Orthorhombic Mo2Si3C5 from first principles

Mo2Si3C5 was derived from Nb2Si3C5 (Imm2; itself made from SiC by substitution) by replacing Nb by Mo.

How was it computed?
The geometry is from r2SCAN (our DFT code, 500 eV cutoff) under symmetry constraints. Values from PBEsol (our DFT code) and the machine-learned potential PET-MAD-S 1.6 follow a separate relaxation.

Computing times, on virtual CPUs of a shared Intel Xeon (Granite Rapids) server
Method | k-points | One run
r2SCAN (our DFT code) | 12×12×12 | 2.5 min on 4 CPUs
r2SCAN (VASP) | 12×12×12 | not given
PBEsol (our DFT code) | 12×12×12 | 3.5 min on 2 CPUs
r2SCAN+rVV10 (our DFT code) | 12×12×12 | 3.9 min on 2 CPUs
PET-MAD-S 1.6 | n/a | under 1 s on 1 CPU
One run is the wall time to compute the 10-atom cell from scratch, at fixed geometry with those k-points, plus any analysis of its bands, orbitals and charges, which differs between methods.

The formation energy's elemental references include diamond-cubic C. The density of states is a broadened average over interpolated bands, and can be 20% or more from the value at the Fermi level itself.

Where are the atoms?
The crystal is orthorhombic (Imm2). Its primitive cell in extended XYZ format, in Å:
10
Lattice="1.5872 -7.6366 2.3664 1.5872 7.6366 2.3664 -3.1744 0 0" pbc="T T T"
C -1.587 4.574 2.312
C 0 0 4.451
C -1.587 -4.574 2.312
C 1.587 -1.617 2.462
C 1.587 1.617 2.462
Si 1.587 -3.146 3.604
Si 1.587 0 3.442
Si 1.587 3.146 3.604
Mo 0 1.323 1.282
Mo 0 -1.323 1.282

What is known of its stability?
At 0 K, PET-MAD-S 1.6 finds it unstable, with imaginary vibration in a supercell of 40 atoms (down to 117i cm⁻¹). In r2SCAN it is unstable against its elements.

What does the calculation predict?
Method | Formation energy (eV/atom) | Volume per atom (Å³) | Bulk modulus (GPa) | Density of states within 0.4 eV of E_F (states/eV per atom)
r2SCAN | 0.255 | 11.47 | n/a | 0.30
PBEsol | 0.322 | 11.33 | n/a | 0.41
PET-MAD-S 1.6 | 0.232 | 11.34 | 197 | n/a

It has no band gap in r2SCAN, and the states at the Fermi level are mainly Mo d.